Nb3Ir3SnGeSi2 (Pm)

Nb3Ir3SnGeSi2 was modelled from Mo3Co3Ge2Si2 (Pm; itself made from Co3Ge2 by substitution) by replacing 50% of the Ge by Sn in an ordered pattern, then replacing Mo by Nb, then replacing Co by Ir.

Method
r2SCAN: meta-GGA DFT (our DFT code), gave the structure
PET-OMat-S: machine-learned potential, relaxed for itself
rev-vdW-DF2: plane-wave DFT (VASP), relaxed for itself

Computing times, on virtual CPUs of a shared Intel Xeon (Granite Rapids) server
Method | k-points | One run
r2SCAN (our DFT code) | 5×8×4 | 3.5 min on 2 CPUs
r2SCAN (VASP) | 5×8×4 | not given
rev-vdW-DF2 (VASP) | 5×8×4 | not given
r2SCAN (our DFT code, second run) | 5×8×4 | 2.3 min on 2 CPUs
PET-OMat-S | n/a | under 1 s on 1 CPU
One run is the wall time to compute the 10-atom cell from scratch, at fixed geometry with those k-points, plus any analysis of its bands, orbitals and charges, which differs between methods.

The density of states is a broadened average over interpolated bands, and can be 20% or more from the value at the Fermi level itself.

Structure
data_Nb3Ir3SnGeSi2
_symmetry_space_group_name_H-M 'Pm'
_symmetry_Int_Tables_number 6
_cell_length_a 6.154
_cell_length_b 3.788
_cell_length_c 7.429
_cell_angle_alpha 90
_cell_angle_beta 90.32
_cell_angle_gamma 90
loop_
_atom_site_label
_atom_site_fract_x
_atom_site_fract_y
_atom_site_fract_z
Si1 0.5124 0.5 0.8083
Si2 0.4872 0 0.3126
Ir1 0.7646 0 0.7102
Ir2 0.4641 0 0.9961
Ir3 0.5653 0.5 0.4863
Sn1 0.034 0 0.9798
Ge1 0.9569 0.5 0.5246
Nb1 0.2724 0 0.6205
Nb2 0.2026 0.5 0.2378
Nb3 0.7404 0.5 0.1571

Properties
Formation energy (eV/atom): r2SCAN gives −0.391, PET-OMat-S gives −0.350, rev-vdW-DF2 gives −0.325
Volume per atom (Å³): r2SCAN gives 17.32, PET-OMat-S gives 17.60, rev-vdW-DF2 gives 17.46
Bulk modulus (GPa): PET-OMat-S gives 171
Density of states at E_F (states/eV per atom): r2SCAN gives 0.58, rev-vdW-DF2 gives 0.66

It has no band gap in r2SCAN, and the states at the Fermi level are mainly Nb d and Ir d.

Stability
At 0 K, PET-OMat-S finds no imaginary vibration in a supercell of 40 atoms.